Computed properties of Au2CdTe2 (P21/m)

This crystal was built from In2HgTe2 (P21/m) by replacing Hg by Cd, then replacing In by Au.

The geometry is from r2SCAN (VASP, 520 eV cutoff) under symmetry constraints. Values from PBEsol (VASP) and the machine-learned potential PET-OMat-S follow a separate relaxation.

Computing times, on virtual CPUs of a shared Intel Xeon server
Method | k-points | One run
r2SCAN (VASP) | 5×8×3 | not given
r2SCAN (GPAW) | 5×8×3 | 3.1 min on 8 CPUs
PBEsol (VASP) | 5×8×3 | not given
OFR2 (VASP) | 5×8×3 | not given
HSE06 (VASP) | 3×4×2 | not given
PET-OMat-S | n/a | under 1 s on 1 CPU
One run is the wall time to compute the 10-atom cell from scratch, at fixed geometry with those k-points, plus any analysis of its bands, orbitals and charges, which differs between methods.

A machine-learned potential finds that this structure, once disturbed, distorts and gains at least 37 meV per atom. The density of states is a broadened average over interpolated bands, and can be 20% or more from the value at the Fermi level itself.

The crystal is monoclinic (P21/m). Its primitive cell in JSON:
{"lattice_angstrom": [[5.784, 0.0, -0.6027], [0.0, 4.1266, 0.0], [-1.8446, 0.0, 10.484]], "species": ["Au", "Au", "Au", "Au", "Te", "Te", "Te", "Te", "Cd", "Cd"], "fractional": [[0.703, 0.75, 0.3992], [0.297, 0.25, 0.6008], [0.8991, 0.75, 0.7966], [0.1009, 0.25, 0.2034], [0.2009, 0.75, 0.4024], [0.7991, 0.25, 0.5976], [0.4006, 0.75, 0.8027], [0.5994, 0.25, 0.1973], [0.2203, 0.75, 0.048], [0.7797, 0.25, 0.952]]}

At 0 K, PET-OMat-S finds it unstable, with imaginary vibration at the zone centre (down to 43i cm⁻¹).

Property | r2SCAN | PBEsol | PET-OMat-S
Formation energy (eV/atom) | −0.066 | −0.049 | −0.062
Volume per atom (Å³) | 24.56 | 23.73 | 25.22
Density of states at E_F (states/eV per atom) | 0.38 | 0.39 | n/a

It has no band gap in r2SCAN, and the states at the Fermi level are mainly Te p and Au d.